Magnetic moments of EuAu2B2 (Fddd)

The starting structure is that of YIr2B2 (Fddd), with Y replaced by Eu, and Ir replaced by Au.

VASP relaxed the atoms and the lattice in PBE+U, with PBE PAW potentials (B, Eu, Au), a 520 eV cutoff, Gaussian smearing of 0.1 eV, U = 6 eV on Eu f and 6×6×6 k-points along the computed cell's own vectors. The spins are collinear and spin–orbit coupling is left out, so no moment has an orbital part. An atom's moment is the part within a sphere round it, so the atoms' moments needn't add up to the cell's. In a test, a search of spin orders like the one below ended with antiparallel spins for three in four known antiferromagnets, and with parallel ones for seven in eight ferromagnets.

Computing times, on virtual CPUs of a shared Intel Xeon server
Method | k-points | Work | Runs | Total CPU time
PBE+U (VASP) | 6×6×6 | 1 cell of 10 atoms, relaxed | 6 | 32 h
A total includes any relaxation, mostly from another method's geometry, and further runs for band edges, spin states, other properties or references, whose cells and meshes can differ.

A machine-learned potential finds that the relaxed structure, once disturbed, distorts and gains about 167 meV per atom or more. The atoms moved far, or the cell changed much in shape, as it relaxed. So its bonds may not be those of the starting structure. The PBE+U formation energy is against the pure elements, each relaxed by the same method, and has no fitted corrections. In a test on known compounds, such values lay typically 0.05 eV per atom from measured enthalpies, and over 0.18 in one case of ten.

The crystal is orthorhombic, Fddd (No. 70, origin choice 1), with a = 5.783 Å, b = 10.341 Å, c = 11.398 Å. These and the sites are of the conventional cell, and the computed one has 10 atoms.

Element | Site | Position | Spin moment in PBE+U (μB)
B | 16g | 0, 0, 0.1276 | −0.01
Eu | 8b | 0, 0, 1/2 | 6.71
Au | 16f | 0, 0.1694, 0 | 0.00

Net spin moment of the 10-atom cell: PBE+U gives 14.17 μB
Formation energy: PBE+U gives 0.090 eV/atom
Volume: PBE+U gives 17.04 Å³ per atom

In PBE+U the state given has parallel spins, and no gap or one of under 0.1 eV. Its spins started with sizes of 7 μB on Eu. The crystal was first relaxed from a start with parallel spins, and two other patterns of signs were then tried at that geometry. The first state is the one given. The nearest other had antiparallel spins that cancel, and lay 2 meV per atom of Eu above it. So small a difference leaves the true order open. The relaxation kept the symmetry of the atoms and their starting spins. Any distortions of under 0.02 Å were then averaged out.

As the formation energy is positive, the crystal is unstable against its elements in this method.